Tetragonal IrNi5Zn4 from first principles

The starting structure is a calculated one from the Alexandria database (agm003644241).

How was it computed?
The geometry is from r2SCAN (our DFT code, 500 eV cutoff) under symmetry constraints. Single-point runs followed with the hybrid HSE06 (our DFT code). Values from PBEsol (our DFT code) and the machine-learned potential PET-OMat-S follow a separate relaxation.

Computing times, on virtual CPUs of a shared AMD EPYC server
Method | k-points | One run
r2SCAN (our DFT code) | 12×12×2 | 80 s on 1 CPU
r2SCAN (VASP) | 12×12×2 | not given
PBEsol (our DFT code) | 12×12×2 | 42 s on 1 CPU
TM (VASP) | 12×12×2 | not given
r2SCAN (our DFT code, second run) | 12×12×2 | 38 s on 1 CPU
HSE06 (our DFT code) | 11×11×2 | 42 s on 6 CPUs
PET-OMat-S | n/a | under 1 s on 1 CPU
One run is the wall time to compute the 10-atom cell from scratch, at fixed geometry with those k-points, plus any analysis of its bands, orbitals and charges, which differs between methods.

The properties listed below are for a state with no moment on Ni. HSE06 tends to make a metal's bands too wide and its moments too large, so a GGA is often nearer to measurement. The density of states is a broadened average over interpolated bands, and can be 20% or more from the value at the Fermi level itself.

Where are the atoms?
Tetragonal, P4/mmm (No. 123), with a = 2.648 Å, c = 16.749 Å
Ni 1a (0, 0, 0), 2g (0, 0, 0.1957), 2g (0, 0, 0.3951)
Zn 2h (1/2, 1/2, 0.0979), 2h (1/2, 1/2, 0.2941)
Ir 1d (1/2, 1/2, 1/2)

What does the calculation predict?
Property | r2SCAN | HSE06 | PBEsol | PET-OMat-S
Formation energy (eV/atom) | −0.180 | n/a | −0.205 | −0.189
Volume per atom (Å³) | 11.74 | n/a | 11.64 | 12.16
Bulk modulus (GPa) | n/a | n/a | 193 | 165
Density of states at E_F (states/eV per atom) | 0.59 | 0.43 | 0.61 | n/a
Shear modulus (GPa) | n/a | n/a | 87 | 73
Debye temperature from elasticity (K) | n/a | n/a | 418 | 387
Highest phonon at Γ (cm⁻¹) | n/a | n/a | 266 | 251

It has no band gap in r2SCAN, and the states at the Fermi level are mainly Ni d and Ir d. It has none in HSE06 either.

What is known of its stability?
At 0 K, PBEsol finds no imaginary vibration at the zone centre.